Hexagonal SrAu2Al3 from first principles

This crystal was derived from SrAg2Al3 (P6/mmm) by replacing Ag by Au.

Method
r2SCAN: meta-GGA DFT (our DFT code), gave the structure
PBEsol: plane-wave DFT (our DFT code), relaxed for itself

Computing times, on virtual CPUs of a shared AMD EPYC server
Method | k-points | One run
r2SCAN (our DFT code) | 7×7×8 | 28 s on 1 CPU
PBEsol (our DFT code) | 7×7×8 | 15 s on 1 CPU
MS2 (GPAW) | 7×7×8 | not given
HSE06 (our DFT code) | 6×6×7 | 53 s on 2 CPUs
One run is the wall time to compute the 6-atom cell from scratch, at fixed geometry with those k-points, plus any analysis of its bands, orbitals and charges, which differs between methods.

The plasma energy is the unscreened one, from the bands' slopes on the Fermi surface, which was sampled on a fine grid of its own, and not on the k-mesh. It is not the plasmon's energy, which is shifted by transitions between bands. Among metals that have been measured, Drude fits to optical data mostly come within 10% of such values for simple and noble metals. They are up to about 40% lower for transition metals and their compounds, and lower still for strongly correlated ones. The mean over directions is a root mean square. Spin-orbit coupling can matter with Au: in tests on metals with 5d elements, it lowered the plasma energy by 5% typically and 17% at most. The resistivity is only the part that phonons cause in a perfect, ordered crystal, by the Boltzmann equation with harmonic phonons and no thermal expansion. In tests, half of 74 compounds measured 1.1 to 2 times r2SCAN's value, or 1.2 to 2.1 times PBEsol's, in part from their defects. A quarter measured more, carbides often several times as much, and a few about a third less than was computed. Spin-orbit coupling is left out, and can matter with Au: in tests with Ta, W, Re, Ir and Pt, leaving it out put the resistivity 4 to 36% low. The mean over directions is the inverse of the mean conductivity, and is near a polycrystal's value.

Structure
The crystal is hexagonal (P6/mmm). Its primitive cell in fractional coordinates:
a, b, c = 5.673, 5.673, 4.29 Å; α, β, γ = 90°, 90°, 120°
Al 0.5 0 0.5
Al 0.5 0.5 0.5
Al 0 0.5 0.5
Sr 0 0 0
Au 0.3333 0.6667 0
Au 0.6667 0.3333 0

Properties
Method | Formation energy (eV/atom) | Volume per atom (Å³) | Resistivity from phonons at 300 K (mean over directions), in μΩ cm | Drude plasma energy (mean over directions), in eV
r2SCAN | −0.582 | 19.93 | 12.3 | 6.12
PBEsol | −0.560 | 19.61 | 12.6 | 5.98

It has no band gap in r2SCAN. It has none in HSE06 either.

Stability
At 0 K, r2SCAN finds no imaginary vibration in a supercell of 72 atoms.